Relaxed structures: SrPt3

In SrPt3, one Pt atom in 27 (site 2 of 3) was replaced by Ag or Au. All runs used one cell of 36 atoms, in which the atoms and the lattice relaxed.

SrPt3 (C2/m), relaxed in r2SCAN:
{"group": "C2/m", "cell": {"a": 9.499, "b": 5.485, "c": 9.425, "beta": 109.63}, "sites": [["Pt", "2d", 0, 0.5, 0.5], ["Pt", "4i", 0.0835, 0.5, 0.2483], ["Pt", "4i", 0.1682, 0.5, 0.0045], ["Pt", "8j", 0.1677, 0.2488, 0.7517], ["Sr", "2a", 0, 0, 0], ["Sr", "4i", 0.1409, 0, 0.4226]]}

SrPt3 (C2/m), relaxed in PBEsol:
{"group": "C2/m", "cell": {"a": 9.425, "b": 5.442, "c": 9.362, "beta": 109.61}, "sites": [["Pt", "2d", 0, 0.5, 0.5], ["Pt", "4i", 0.0836, 0.5, 0.2483], ["Pt", "4i", 0.1679, 0.5, 0.0036], ["Pt", "8j", 0.1676, 0.2488, 0.7517], ["Sr", "2a", 0, 0, 0], ["Sr", "4i", 0.141, 0, 0.423]]}

Ag substituting for Pt (site 2 of 3) in SrPt3 (C2/m), 1 in 27, relaxed in r2SCAN:
36
Lattice="2.7401 1.582 8.9121 -8.225 -4.7487 0.002 8.2255 -4.7496 -0.001" pbc="T T T"
Sr -2.754 -4.816 0.004
Sr 2.678 -4.727 0.003
Pt 5.467 -3.261 0.039
Pt -5.381 -3.107 0.046
Pt -0.09 -3.133 0.04
Ag -2.722 -1.572 0.003
Pt -1.378 -7.135 2.189
Pt 1.384 -7.118 2.182
Pt -5.472 -4.74 2.183
Pt -0.009 -4.733 2.206
Pt 1.357 -2.375 2.188
Pt 4.123 -2.391 2.205
Pt 5.48 -4.746 2.292
Pt -4.119 -2.378 2.3
Pt -1.369 -2.38 2.293
Sr 0.018 0.01 3.731
Sr -2.743 -4.768 3.782
Sr 2.725 -4.741 3.781
Pt 0 -6.319 4.43
Pt 2.753 -1.59 4.429
Pt -2.753 -1.589 4.494
Sr -5.476 -3.162 5.138
Sr -0.004 -3.169 5.146
Sr 5.479 -3.169 5.145
Pt 8.227 -3.18 6.637
Pt 1.36 -0.784 6.638
Pt -1.37 -5.544 6.699
Pt 1.371 -5.545 6.699
Pt 4.109 -5.539 6.726
Pt -2.742 -3.171 6.727
Pt 2.74 -3.165 6.698
Pt -1.354 -0.782 6.665
Pt 4.109 -0.79 6.698
Pt 2.713 -4.727 8.867
Sr -5.412 -3.125 8.899
Pt 5.489 -0.037 8.866

Ag substituting for Pt (site 2 of 3) in SrPt3 (C2/m), 1 in 27, relaxed in PBEsol:
36
Lattice="2.7197 1.5702 8.8483 -8.1614 -4.712 0.0009 8.1625 -4.7139 -0.0005" pbc="T T T"
Sr -2.731 -4.765 0.003
Sr 2.671 -4.696 0.003
Pt 5.428 -3.215 0.032
Pt -5.36 -3.095 0.037
Pt -0.069 -3.118 0.032
Ag -2.705 -1.562 0.005
Pt -1.367 -7.078 2.177
Pt 1.372 -7.066 2.17
Pt -5.433 -4.705 2.17
Pt -0.006 -4.699 2.193
Pt 1.349 -2.359 2.177
Pt 4.09 -2.37 2.192
Pt 5.439 -4.707 2.267
Pt -4.088 -2.36 2.273
Pt -1.356 -2.362 2.267
Sr 0.015 0.009 3.711
Sr -2.721 -4.728 3.756
Sr 2.707 -4.707 3.756
Pt 0 -6.272 4.403
Pt 2.731 -1.577 4.402
Pt -2.73 -1.576 4.455
Sr -5.435 -3.138 5.097
Sr -0.003 -3.145 5.105
Sr 5.438 -3.144 5.104
Pt 8.164 -3.156 6.595
Pt -1.344 -0.776 6.617
Pt 1.35 -0.778 6.596
Pt -1.36 -5.5 6.651
Pt 1.362 -5.502 6.652
Pt 4.078 -5.496 6.675
Pt -2.719 -3.146 6.675
Pt 2.719 -3.142 6.65
Pt 4.079 -0.783 6.652
Pt 2.697 -4.693 8.811
Sr -5.383 -3.108 8.837
Pt 5.447 -0.032 8.811

Au substituting for Pt (site 2 of 3) in SrPt3 (C2/m), 1 in 27, relaxed in r2SCAN:
36
Lattice="2.7425 1.5834 8.9059 -8.2288 -4.7509 0.0005 8.2295 -4.7521 -0.0003" pbc="T T T"
Sr -2.752 -4.789 0.004
Sr 2.706 -4.741 0.003
Pt -0.04 -3.156 0.042
Pt 5.476 -3.208 0.042
Pt -5.437 -3.139 0.045
Pt -1.378 -7.132 2.2
Pt 1.38 -7.126 2.194
Pt -5.48 -4.745 2.195
Pt -0.002 -4.739 2.215
Pt 1.365 -2.379 2.2
Pt 4.124 -2.384 2.215
Pt 5.483 -4.741 2.265
Pt -4.126 -2.382 2.272
Pt -1.364 -2.384 2.265
Sr 0.01 0.006 3.74
Sr -2.744 -4.762 3.776
Sr 2.734 -4.747 3.776
Pt 0 -6.327 4.438
Pt 2.751 -1.589 4.437
Pt -2.751 -1.588 4.476
Sr -5.481 -3.164 5.133
Sr -0.002 -3.17 5.141
Sr 5.483 -3.169 5.141
Pt 8.23 -3.174 6.642
Pt 1.367 -0.789 6.642
Pt -1.373 -5.541 6.693
Pt 1.374 -5.541 6.693
Pt 4.107 -5.543 6.709
Pt -2.746 -3.175 6.71
Pt 2.745 -3.17 6.693
Pt -1.364 -0.787 6.661
Pt 4.118 -0.791 6.692
Pt 2.723 -4.735 8.862
Sr -5.441 -3.141 8.897
Au 0.016 0.009 8.889
Pt 5.49 -0.026 8.862

Au substituting for Pt (site 2 of 3) in SrPt3 (C2/m), 1 in 27, relaxed in PBEsol:
36
Lattice="2.7218 1.5714 8.844 -8.1652 -4.7142 -0.0001 8.1664 -4.7163 0" pbc="T T T"
Sr -2.729 -4.745 0.003
Sr 2.692 -4.707 0.003
Pt 5.436 -3.174 0.034
Pt -5.405 -3.121 0.035
Pt -0.029 -3.136 0.034
Pt -1.367 -7.076 2.187
Pt 1.369 -7.073 2.181
Pt -5.44 -4.709 2.181
Pt -0.001 -4.705 2.2
Pt 5.442 -4.704 2.245
Pt -1.351 -2.366 2.245
Pt 1.355 -2.362 2.187
Pt 4.092 -2.365 2.2
Pt -4.095 -2.364 2.251
Sr 0.008 0.005 3.72
Sr -2.722 -4.724 3.751
Sr 2.715 -4.712 3.751
Pt 0.001 -6.279 4.409
Pt -2.729 -1.576 4.441
Pt 2.729 -1.576 4.409
Sr -5.439 -3.14 5.095
Sr -0.001 -3.146 5.102
Sr 5.441 -3.145 5.102
Pt -1.362 -5.498 6.646
Pt 1.365 -5.499 6.646
Pt 8.167 -3.15 6.6
Pt 2.724 -3.147 6.647
Pt -1.353 -0.781 6.615
Pt 1.357 -0.782 6.6
Pt 4.087 -0.785 6.646
Pt 4.077 -5.5 6.661
Pt -2.724 -3.15 6.661
Pt 2.705 -4.701 8.809
Sr -5.406 -3.121 8.836
Au 0.013 0.007 8.832
Pt 5.448 -0.023 8.809
